Relaxed structures: IrPd2NiGe2

The amount of In in IrPd2NiGe2 was varied, by putting it in place of one Pd atom (9-fold site) in cells of 24 and 12 atoms. In each cell the atoms and the lattice relaxed.

In substituting for Pd (9-fold site) in IrPd2NiGe2 (P4/nmm), 12.5% In, relaxed in PBEsol:
24
Lattice="-3.7977 3.7977 0 -3.7977 -3.7977 0 3.7977 0 12.2678" pbc="T T T"
Ge -5.697 0 1.589
Ge -1.899 0 1.589
In -3.798 -1.899 2.235
Pd -3.798 1.899 2.312
Pd -5.697 0 4.075
Pd -1.899 0 4.075
Ge -3.798 1.899 4.682
Ge -3.798 -1.899 4.83
Ni -1.87 -1.899 6.153
Ni -3.798 0.029 6.153
Ni 0 -0.029 6.153
Ni -1.928 1.899 6.153
Ge -1.899 0 7.571
Ge 1.899 0 7.571
Pd 0 -1.899 8.213
Pd 0 1.899 8.201
Pd -1.899 0 9.952
Pd 1.899 0 9.952
Ge 0 -1.899 10.648
Ge 0 1.899 10.626
Ir 0 0.008 12.254
Ir -1.891 1.899 12.254
Ir 1.891 1.899 12.254
Ir 0 3.79 12.254

In substituting for Pd (9-fold site) in IrPd2NiGe2 (P4/nmm), 25% In, relaxed in PBEsol:
12
Lattice="3.8939 0 0 0 3.981 0.005 0 0.0152 11.6006" pbc="T T T"
Ir 1.933 2.424 0.038
Ge 1.933 0.443 1.483
In 3.88 2.529 2.133
Pd 1.933 3.738 3.888
Ge 3.88 1.471 4.574
Ni 1.933 1.565 5.89
Ni 3.88 3.476 5.852
Ge 1.933 3.512 7.231
Pd 3.88 1.528 7.724
Pd 1.933 0.418 9.478
Ge 3.88 2.469 9.983
Ir 3.88 0.468 11.502
